La2AgCuS4 (C2/m)

La2AgCuS4 was built from La2AgCuO4 (C2/m; itself made from LaCuO2 by substitution) by replacing O by S.

The geometry is from PBEsol (Quantum ESPRESSO, 50 Ry cutoff) under symmetry constraints. Single-point runs followed with the hybrid HSE06 (VASP) and rSCAN (VASP).

Computing times, on virtual CPUs of a shared server
Method | k-points | One run
PBEsol (Quantum ESPRESSO) | 6×6×3 | 4.7 min on 8 CPUs
rSCAN (VASP) | 6×6×3 | not given
HSE06 (VASP) | 3×3×2 | not given
One run is the wall time to compute the 8-atom cell from scratch, at fixed geometry with those k-points, plus any analysis of its bands, orbitals and charges, which differs between methods.

The HSE06 k-mesh misses a band edge, which was reached by a step of 0.17 eV along the PBEsol bands. The formation energy's elemental references include the S8 molecule.

data_La2AgCuS4
_symmetry_space_group_name_H-M 'C2/m'
_symmetry_Int_Tables_number 12
_cell_length_a 14.437
_cell_length_b 4.381
_cell_length_c 7.532
_cell_angle_alpha 90
_cell_angle_beta 100.29
_cell_angle_gamma 90
loop_
_atom_site_label
_atom_site_fract_x
_atom_site_fract_y
_atom_site_fract_z
S1 0.1617 0 0.0675
S2 0.352 0 0.4667
Cu1 0 0.5 0.5
Ag1 0 0 0
La1 0.2377 0 0.745

La has 6 S at 2.84 to 2.89 Å.

Property | Method and value
Band gap (eV) | PBEsol gives 2.16, HSE06 gives 3.38, rSCAN gives 2.51
Formation energy (eV/atom) | PBEsol gives −1.303
Volume per atom (Å³) | PBEsol gives 29.30

In PBEsol the gap is indirect; the valence edge is mainly S p and Cu d. PBEsol in the program GPAW has no result, as it didn't converge within the allowed steps. The machine-learned potential MACE-MPA-0 has no result, as it relaxes the crystal to another structure.

At 0 K, local-orbital PBE in the program CP2K finds no imaginary vibration at the zone centre.